Relaxed structures: Ni

In pure Ni, a fraction x of the Ni atoms was replaced by Pt. Every composition used one cell of 4 atoms, and the atoms and the lattice relaxed.

NiPt3 (Pm-3m), spin-polarized, not the ground state, relaxed in PBE (VASP):
{"group": "Pm-3m", "cell": {"a": 3.875}, "sites": [["Ni", "1b", 0.5, 0.5, 0.5], ["Pt", "3d", 0, 0, 0.5]]}
